Relaxed structures: In5PAs4

In In5PAs4, every In atom was replaced by Al or Ga. Each began in the structure of In5PAs4, and the atoms and the lattice relaxed within its symmetry.

In5PAs4 (I-4), relaxed in r2SCAN:
{"group": "I-4", "cell": {"a": 9.592, "c": 6.067}, "sites": [["As", "8g", 0.1002, 0.7017, 0.5001], ["In", "2c", 0, 0.5, 0.25], ["In", "8g", 0.0979, 0.1962, 0.7569], ["P", "2a", 0, 0, 0]]}

Al5PAs4 (I-4), relaxed in r2SCAN:
{"group": "I-4", "cell": {"a": 8.912, "c": 5.637}, "sites": [["Al", "2c", 0, 0.5, 0.25], ["Al", "8g", 0.0978, 0.1959, 0.7569], ["As", "8g", 0.1002, 0.7016, 0.5001], ["P", "2a", 0, 0, 0]]}

Al5PAs4 (I-4), relaxed in PBEsol:
{"group": "I-4", "cell": {"a": 8.905, "c": 5.633}, "sites": [["Al", "2c", 0, 0.5, 0.25], ["Al", "8g", 0.0977, 0.1958, 0.7574], ["As", "8g", 0.1002, 0.7018, 0.5002], ["P", "2a", 0, 0, 0]]}

Ga5PAs4 (I-4), relaxed in r2SCAN:
{"group": "I-4", "cell": {"a": 8.889, "c": 5.622}, "sites": [["As", "8g", 0.1002, 0.7018, 0.5], ["Ga", "2c", 0, 0.5, 0.25], ["Ga", "8g", 0.0976, 0.1956, 0.7576], ["P", "2a", 0, 0, 0]]}

Ga5PAs4 (I-4), relaxed in PBEsol:
{"group": "I-4", "cell": {"a": 8.875, "c": 5.614}, "sites": [["As", "8g", 0.1002, 0.7019, 0.5001], ["Ga", "2c", 0, 0.5, 0.25], ["Ga", "8g", 0.0976, 0.1954, 0.758], ["P", "2a", 0, 0, 0]]}

Ga5PAs4 (I-4), held on the lattice of In5PAs4, relaxed in r2SCAN:
{"group": "I-4", "cell": {"a": 9.593, "c": 6.067}, "sites": [["As", "8g", 0.1003, 0.7015, 0.4995], ["Ga", "2c", 0, 0.5, 0.25], ["Ga", "8g", 0.098, 0.1953, 0.7571], ["P", "2a", 0, 0, 0]]}

Ga5PAs4 (I-4), held on the lattice of In5PAs4, relaxed in PBEsol:
{"group": "I-4", "cell": {"a": 9.556, "c": 6.046}, "sites": [["As", "8g", 0.1003, 0.7015, 0.4996], ["Ga", "2c", 0, 0.5, 0.25], ["Ga", "8g", 0.0978, 0.1951, 0.7574], ["P", "2a", 0, 0, 0]]}
